Magnetic moments of NaFeAlF6 (Imma)

The starting structure is that of KNiAlF6 (Imma), with Ni replaced by Fe, and K replaced by Na.

Method
VASP relaxed the atoms and the lattice in PBE+U, with PBE PAW potentials (F, Na_pv, Al, Fe_pv), a 520 eV cutoff, Gaussian smearing of 0.05 eV, U = 5.3 eV on Fe d and 5×5×5 k-points along the computed cell's own vectors. r2SCAN was run once at that geometry, with no U, from the same starting spins. The spins are collinear and spin–orbit coupling is left out, so no moment has an orbital part. An atom's moment is the part within a sphere round it, so the atoms' moments needn't add up to the cell's. In a test, such moments on V to Ni lay typically 0.2 to 0.4 μB from measured ordered moments. In a test, a search of spin orders like the one below ended with antiparallel spins for three in four known antiferromagnets, and with parallel ones for seven in eight ferromagnets.

Computing times, on virtual CPUs of a shared Intel Xeon server
Method | k-points | Work | Runs | Total CPU time
PBE+U (VASP) | 5×5×5 | 1 cell of 18 atoms, relaxed | 8 | 7.1 h
r2SCAN (VASP) | 5×5×5 | 1 cell of 18 atoms, fixed geometry | 1 | 2 h
A total includes any relaxation, mostly from another method's geometry, and further runs for band edges, spin states, other properties or references, whose cells and meshes can differ.

A machine-learned potential finds that the relaxed structure, once disturbed, distorts and gains about 28 meV per atom or more. The PBE+U formation energy is against the pure elements, each relaxed by the same method but with no U on Fe. It includes the fitted corrections of Wang et al. (2021) that the Materials Project uses: −0.462 eV for each F and −2.256 eV for each Fe. In a test on known compounds, such values lay typically 0.05 eV per atom from measured enthalpies, and over 0.18 in one case of ten. It doesn't show whether the crystal is stable against other compounds.

Structure
The crystal is orthorhombic (Imma). Its 18-atom cell in extended XYZ format, in Å:
18
Lattice="-3.594 3.4692 5.1001 3.594 -3.4692 5.1001 3.594 3.4692 -5.1001" pbc="T T T"
F 3.594 1.735 2.832
F 3.594 1.735 -1.093
F 1.635 -0.436 6.39
F 1.959 0.436 1.29
F 5.229 0.436 1.29
F 1.959 3.033 1.29
F 0 1.735 2.268
F 0 1.735 6.193
F 1.959 3.905 -1.29
F 1.635 3.033 3.81
F -1.635 3.033 3.81
F 1.635 0.436 3.81
Na 3.594 -1.735 3.41
Na 0 5.204 1.69
Al 1.797 1.735 2.55
Al -1.797 1.735 2.55
Fe 3.594 0 0
Fe 0 0 5.1

Spin moments in μB, in the same order of atoms:
PBE+U: 0.00 0.00 −0.02 0.02 0.02 −0.02 0.00 0.00 −0.02 0.02 0.02 −0.02 0.00 0.00 0.00 0.00 3.79 −3.79
r2SCAN: 0.00 0.00 −0.03 0.03 0.03 −0.03 0.00 0.00 −0.03 0.03 0.03 −0.03 0.00 0.00 0.00 0.00 3.72 −3.72

Results
Property | Method and value
Net spin moment of the 18-atom cell | PBE+U gives 0.00 μB, r2SCAN gives 0.00 μB
Formation energy | PBE+U gives −3.220 eV/atom
Volume | PBE+U gives 14.13 Å³ per atom

In PBE+U the state given has antiparallel spins that cancel, and a gap at the computed k-points. Its spins started with sizes of 5 μB on Fe. The crystal was first relaxed from a start with parallel spins, and one other pattern of signs was then tried at that geometry. That lay 3 meV per atom of Fe below the first state, so it was relaxed in its turn and is the one given. The first had parallel spins, with a net moment of 8.00 μB for this cell. So small a difference leaves the true order open. The relaxation kept the symmetry of the atoms and their starting spins. Any distortions of under 0.02 Å were then averaged out.